Relaxed structures: Ag3Al4

One point defect at a time was put into Ag3Al4: Ag-on-Al antisite (site 1 of 2); Al-on-Ag antisite; Al interstitial. The perfect cell has 28 atoms. Its lattice was held, and the atoms relaxed.

Ag3Al4 (R3), relaxed in r2SCAN:
{"group": "R3", "cell": {"a": 7.484, "c": 7.122}, "sites": [["Ag", "9b", 0.1434, 0.4202, 0.667], ["Al", "3a", 0, 0, 0.6606], ["Al", "9b", 0.0471, 0.8114, 0.3297]]}

Ag3Al4 (R3), relaxed in PBEsol:
{"group": "R3", "cell": {"a": 7.444, "c": 7.112}, "sites": [["Ag", "9b", 0.1423, 0.4204, 0.6661], ["Al", "3a", 0, 0, 0.6671], ["Al", "9b", 0.0469, 0.8112, 0.3285]]}

A neutral Ag-on-Al antisite (site 1 of 2) in Ag3Al4 (R3), 28-atom cell, relaxed in r2SCAN:
{"group": "R3", "cell": {"a": 7.484, "c": 28.487}, "sites": [["Ag", "3a", 0, 0, 0.0893], ["Ag", "9b", 0.0492, 0.2399, 0.7496], ["Ag", "9b", 0.0575, 0.2467, 0.4996], ["Ag", "9b", 0.0579, 0.2488, 0.9996], ["Ag", "9b", 0.0592, 0.2476, 0.2494], ["Al", "3a", 0, 0, 0.3343], ["Al", "3a", 0, 0, 0.5847], ["Al", "3a", 0, 0, 0.8346], ["Al", "9b", 0.1424, 0.7102, 0.3343], ["Al", "9b", 0.1424, 0.7142, 0.8349], ["Al", "9b", 0.1448, 0.717, 0.0835], ["Al", "9b", 0.1456, 0.7142, 0.5846]]}

A neutral Ag-on-Al antisite (site 1 of 2) in Ag3Al4 (R3), 28-atom cell, relaxed in PBEsol:
{"group": "R3", "cell": {"a": 7.444, "c": 28.446}, "sites": [["Ag", "3a", 0, 0, 0.9108], ["Ag", "9b", 0.1412, 0.4275, 0.917], ["Ag", "9b", 0.1421, 0.4184, 0.6666], ["Ag", "9b", 0.1438, 0.4196, 0.4172], ["Ag", "9b", 0.1444, 0.42, 0.1669], ["Al", "3a", 0, 0, 0.1671], ["Al", "3a", 0, 0, 0.4171], ["Al", "3a", 0, 0, 0.6673], ["Al", "9b", 0.0441, 0.8095, 0.3322], ["Al", "9b", 0.0477, 0.8124, 0.0816], ["Al", "9b", 0.048, 0.8093, 0.8316], ["Al", "9b", 0.0527, 0.8115, 0.583]]}

A neutral Al-on-Ag antisite in Ag3Al4 (R3), 28-atom cell, relaxed in r2SCAN:
28
Lattice="-7.4836 0 0 3.7418 -6.481 0 0 -4.3207 9.4958" pbc="T T T"
Al 0.531 -5.854 0.021
Ag -4.266 -4.91 0.022
Al -1.59 -4.028 0.021
Al 1.072 -3.099 0.011
Al -3.732 -2.166 0.047
Ag -1.105 -1.284 0.052
Al 1.039 -7.422 2.398
Al -3.767 -6.487 2.402
Ag -1.135 -5.531 2.362
Ag 1.58 -4.609 2.382
Al -3.256 -3.692 2.403
Al -0.553 -2.77 2.385
Al -5.378 -1.834 2.395
Ag -0.505 -7.037 4.733
Ag -2.077 -2.506 4.717
Al -3.2 -8.006 4.766
Al 2.171 -6.174 4.757
Al -2.671 -5.239 4.77
Al 0.024 -4.314 4.805
Ag -4.852 -3.391 4.752
Al 0.014 -8.644 7.127
Ag -4.856 -7.723 7.129
Ag -2.093 -6.836 7.124
Al 0.548 -5.857 7.131
Ag -4.233 -4.89 7.122
Al -2.673 -9.573 7.167
Al -1.577 -4.024 7.168
Ag -5.846 -4.683 9.489

A neutral Al-on-Ag antisite in Ag3Al4 (R3), 28-atom cell, relaxed in PBEsol:
28
Lattice="-7.444 0 0 3.722 -6.4467 0 0 -4.2978 9.4821" pbc="T T T"
Al 0.526 -5.822 0.034
Ag -4.253 -4.887 0.02
Al -1.585 -4.013 0.019
Al 1.075 -3.088 0.004
Al -3.708 -2.151 -0.001
Ag -5.814 -0.358 0.001
Ag -1.096 -1.288 0.061
Al 1.024 -7.371 2.406
Al -3.749 -6.443 2.362
Ag -1.124 -5.503 2.367
Ag 1.575 -4.57 2.381
Al -3.25 -3.67 2.399
Al -0.553 -2.759 2.387
Al -5.348 -1.814 2.399
Ag -0.51 -7.002 4.734
Ag -4.823 -3.383 4.748
Ag -2.058 -2.486 4.708
Al -3.174 -7.96 4.78
Al 2.164 -6.146 4.759
Al -2.655 -5.204 4.769
Al 0.029 -4.302 4.785
Al 0.013 -8.602 7.063
Ag -4.827 -7.691 7.119
Ag -2.08 -6.793 7.12
Al 0.545 -5.829 7.134
Ag -4.22 -4.866 7.117
Al -2.66 -9.524 7.169
Al -1.573 -4.005 7.173

A neutral Al interstitial in Ag3Al4 (R3), 28-atom cell, relaxed in r2SCAN:
29
Lattice="-7.4836 0 0 3.7418 -6.481 0 0 -4.3207 9.4958" pbc="T T T"
Ag -1.097 -1.206 0.047
Al 0.402 -5.737 0.072
Al 1.05 -3.064 0.116
Al -3.722 -2.091 0.124
Ag -5.843 -0.461 0.16
Al -1.581 -3.812 0.261
Al -3.791 -6.379 2.302
Ag 1.657 -4.599 2.339
Al 1.035 -7.325 2.39
Ag -1.169 -5.525 2.365
Al -3.254 -3.633 2.44
Ag -0.523 -2.648 2.396
Al -5.331 -1.824 2.456
Al -0.029 -4.428 4.397
Al -3.249 -7.783 4.541
Ag -2.272 -2.37 4.636
Al 2.071 -6.111 4.726
Ag -0.633 -6.988 4.773
Al -2.756 -5.137 4.776
Ag -4.976 -3.321 4.826
Ag -0.225 -2.919 6.318
Ag -4.352 -5.027 7.011
Al 0.132 -8.451 7.083
Ag -2.208 -6.918 7.142
Al 0.396 -5.624 7.078
Al -4.992 -7.426 7.383
Al -1.958 -4.25 7.438
Al -2.061 -9.593 7.746
Ag -4.236 -9.17 9.44

A neutral Al interstitial in Ag3Al4 (R3), 28-atom cell, relaxed in PBEsol:
29
Lattice="-7.444 0 0 3.722 -6.4467 0 0 -4.2978 9.4821" pbc="T T T"
Al 1.045 -3.014 0.082
Al -3.69 -2.026 0.095
Ag -1.033 -1.232 0.116
Ag -5.8 -0.371 0.098
Al 0.389 -5.648 0.187
Al -1.598 -3.827 0.196
Al -3.747 -6.381 2.32
Ag 1.705 -4.557 2.319
Al 1.031 -7.258 2.376
Ag -1.197 -5.511 2.382
Al -3.214 -3.625 2.412
Ag -0.503 -2.67 2.396
Al -5.308 -1.806 2.449
Al 0.085 -4.44 4.312
Ag -2.311 -2.288 4.505
Al -3.19 -7.771 4.634
Al 2.139 -6.093 4.733
Ag -0.645 -6.935 4.793
Ag -4.907 -3.335 4.797
Al -2.637 -5.033 4.896
Ag -0.47 -3.05 6.216
Al 0.14 -8.487 6.996
Ag -4.389 -4.981 7.034
Al 0.37 -5.626 7.084
Ag -2.156 -6.824 7.173
Al -4.905 -7.427 7.36
Al -2.206 -9.478 7.567
Al -2.007 -4.26 7.638
Ag -4.221 -9.107 9.448
